Computed properties of ScInSi2 (P-3m1)

This crystal was built from YAlSi2 (P-3m1) by replacing Y by Sc, then replacing Al by In.

r2SCAN: meta-GGA DFT (our DFT code), gave the structure
HSE06: hybrid DFT (our DFT code), relaxed for itself
PBEsol: plane-wave DFT (our DFT code), relaxed for itself
RPA@r2SCAN: random-phase approximation (VASP), at the r2SCAN geometry

Computing times, on virtual CPUs of a shared AMD EPYC server
Method | k-points | One run
r2SCAN (our DFT code) | 11×11×4 | 47 s on 1 CPU
r2SCAN (VASP) | 11×11×4 | not given
PBEsol (our DFT code) | 11×11×4 | 29 s on 1 CPU
r2SCAN+SOC (our DFT code) | 11×11×4 | 94 s on 1 CPU
HSE06 (our DFT code) | 9×9×3 | 46 s on 4 CPUs
RPA@r2SCAN (VASP) | n/a | not given
One run is the wall time to compute the 8-atom cell from scratch, at fixed geometry with those k-points, plus any analysis of its bands, orbitals and charges, which differs between methods. The RPA's time for a cell covers about twenty starts of its program, on the primitive cell and several k-meshes, which count as one run.

A machine-learned potential finds that this structure, once disturbed, distorts and gains at least 44 meV per atom. The RPA's numerical error is about 5 meV per atom in a crystal with a clear gap and 15 in one without, or at times three times that, so it doesn't resolve smaller differences. HSE06 tends to make a metal's bands too wide and its moments too large, so a GGA is often nearer to measurement. The density of states is a broadened average over interpolated bands, and can be 20% or more from the value at the Fermi level itself.

{"space_group": "P-3m1 (No. 164)", "abc_angstrom": [4.17, 4.17, 10.564], "angles": [90, 90, 120], "sites": [["In", "2d", 0.3333, 0.6667, 0.4026], ["Si", "2d", 0.3333, 0.6667, 0.0087], ["Si", "2d", 0.6667, 0.3333, 0.3081], ["Sc", "2c", 0, 0, 0.1562]]}

Property | r2SCAN | HSE06 | PBEsol | RPA@r2SCAN
Formation energy (eV/atom) | −0.198 | −0.170 | −0.229 | −0.108
Volume per atom (Å³) | 19.89 | 19.80 | 19.32 | n/a
Density of states at E_F (states/eV per atom) | 0.30 | 0.22 | 0.35 | n/a
Highest phonon at Γ (cm⁻¹) | n/a | n/a | 365 | n/a

It has no band gap in r2SCAN, and the states at the Fermi level are mainly Sc d and Si p. It has none in HSE06 either. The machine-learned potential SevenNet-l3i5 has no result, as it relaxes the crystal to another structure.

At 0 K, PBEsol finds no imaginary vibration at the zone centre.